Relaxed structures: WVS4

Biaxial strain was applied to WVS4 in the (0001) plane. Positive strain is tensile. The atoms and the rest of the lattice relaxed, so that the only stress is the imposed one.

WVS4 (P-6m2), -1% biaxial strain in the (0001) plane, spin-polarized, relaxed in PBE+D3(BJ) (VASP):
{"group": "P-6m2", "cell": {"a": 3.115, "c": 11.88}, "sites": [["S", "2g", 0, 0, 0.1336], ["S", "2i", "2/3", "1/3", 0.3748], ["V", "1b", 0, 0, 0.5], ["W", "1e", "2/3", "1/3", 0]]}

WVS4 (P-6m2), -2% biaxial strain in the (0001) plane, spin-polarized, relaxed in PBE+D3(BJ) (VASP):
{"group": "P-6m2", "cell": {"a": 3.084, "c": 11.917}, "sites": [["S", "2g", 0, 0, 0.1342], ["S", "2i", "2/3", "1/3", 0.3745], ["V", "1b", 0, 0, 0.5], ["W", "1e", "2/3", "1/3", 0]]}

WVS4 (P-6m2), -3% biaxial strain in the (0001) plane, spin-polarized, relaxed in PBE+D3(BJ) (VASP):
{"group": "P-6m2", "cell": {"a": 3.052, "c": 11.964}, "sites": [["S", "2g", 0, 0, 0.1347], ["S", "2i", "2/3", "1/3", 0.3742], ["V", "1b", 0, 0, 0.5], ["W", "1e", "2/3", "1/3", 0]]}

WVS4 (P-6m2), -3% biaxial strain in the (0001) plane, other dimensions held, spin-polarized, relaxed in PBE+D3(BJ) (VASP):
{"group": "P-6m2", "cell": {"a": 3.052, "c": 11.845}, "sites": [["S", "2g", 0, 0, 0.1359], ["S", "2i", "2/3", "1/3", 0.3732], ["V", "1b", 0, 0, 0.5], ["W", "1e", "2/3", "1/3", 0]]}
